Relaxed structures: Au3Cu13

In Au3Cu13, one Au atom in 6 (next to 2 Au and 10 Cu) was replaced by Ga or Pt. All runs used one cell of 32 atoms, in which the atoms and the lattice relaxed.

Ga substituting for Au (next to 2 Au and 10 Cu) in Au3Cu13 (Amm2), 1 in 6, relaxed in r2SCAN:
{"group": "Imm2", "cell": {"a": 7.37, "b": 14.65, "c": 7.453}, "sites": [["Au", "2a", 0, 0, 0.9962], ["Au", "4d", 0, 0.1292, 0.2672], ["Au", "4d", 0, 0.3733, 0.2631], ["Cu", "2a", 0, 0, 0.5178], ["Cu", "2b", 0, 0.5, 0.5202], ["Cu", "4c", 0.2411, 0.5, 0.7632], ["Cu", "4c", 0.2454, 0, 0.7508], ["Cu", "4d", 0, 0.1275, 0.7534], ["Cu", "4d", 0, 0.2497, 0.0012], ["Cu", "4d", 0, 0.2508, 0.5222], ["Cu", "4d", 0, 0.3742, 0.7595], ["Cu", "8e", 0.2384, 0.2497, 0.7619], ["Cu", "8e", 0.2467, 0.3717, 0.5135], ["Cu", "8e", 0.2494, 0.373, 0.011], ["Ga", "2b", 0, 0.5, 0.0008]]}

Ga substituting for Au (next to 2 Au and 10 Cu) in Au3Cu13 (Amm2), 1 in 6, relaxed in PBEsol:
{"group": "Imm2", "cell": {"a": 7.338, "b": 14.583, "c": 7.408}, "sites": [["Au", "2a", 0, 0, 0.0027], ["Au", "4d", 0, 0.1291, 0.733], ["Au", "4d", 0, 0.3732, 0.7373], ["Cu", "2a", 0, 0, 0.4825], ["Cu", "2b", 0, 0.5, 0.4808], ["Cu", "4c", 0.2417, 0.5, 0.237], ["Cu", "4c", 0.2459, 0, 0.248], ["Cu", "4d", 0, 0.1273, 0.2461], ["Cu", "4d", 0, 0.2496, 0.9984], ["Cu", "4d", 0, 0.2508, 0.4783], ["Cu", "4d", 0, 0.3742, 0.2406], ["Cu", "8e", 0.239, 0.2497, 0.2382], ["Cu", "8e", 0.2468, 0.372, 0.4868], ["Cu", "8e", 0.2497, 0.373, 0.9889], ["Ga", "2b", 0, 0.5, 0.999]]}

Pt substituting for Au (next to 2 Au and 10 Cu) in Au3Cu13 (Amm2), 1 in 6, relaxed in r2SCAN:
{"group": "Imm2", "cell": {"a": 7.418, "b": 14.567, "c": 7.474}, "sites": [["Au", "2a", 0, 0, 0.9947], ["Au", "4d", 0, 0.1294, 0.2682], ["Au", "4d", 0, 0.3711, 0.2675], ["Cu", "2a", 0, 0, 0.5187], ["Cu", "2b", 0, 0.5, 0.52], ["Cu", "4c", 0.2448, 0.5, 0.7566], ["Cu", "4c", 0.2479, 0, 0.7518], ["Cu", "4d", 0, 0.1271, 0.7533], ["Cu", "4d", 0, 0.2495, 0.0014], ["Cu", "4d", 0, 0.25, 0.5237], ["Cu", "4d", 0, 0.3734, 0.7573], ["Cu", "8e", 0.2375, 0.2497, 0.7623], ["Cu", "8e", 0.2474, 0.3715, 0.5138], ["Cu", "8e", 0.2495, 0.3724, 0.012], ["Pt", "2b", 0, 0.5, 0.9967]]}

Pt substituting for Au (next to 2 Au and 10 Cu) in Au3Cu13 (Amm2), 1 in 6, relaxed in PBEsol:
{"group": "Imm2", "cell": {"a": 7.378, "b": 14.506, "c": 7.431}, "sites": [["Au", "2a", 0, 0, 0.9959], ["Au", "4d", 0, 0.1293, 0.2677], ["Au", "4d", 0, 0.3711, 0.267], ["Cu", "2a", 0, 0, 0.5182], ["Cu", "2b", 0, 0.5, 0.5192], ["Cu", "4c", 0.2452, 0.5, 0.7571], ["Cu", "4c", 0.2481, 0, 0.7528], ["Cu", "4d", 0, 0.127, 0.7538], ["Cu", "4d", 0, 0.2496, 0.0018], ["Cu", "4d", 0, 0.25, 0.523], ["Cu", "4d", 0, 0.3735, 0.7573], ["Cu", "8e", 0.2381, 0.2498, 0.7622], ["Cu", "8e", 0.2476, 0.3717, 0.5134], ["Cu", "8e", 0.2497, 0.3726, 0.0119], ["Pt", "2b", 0, 0.5, 0.9976]]}
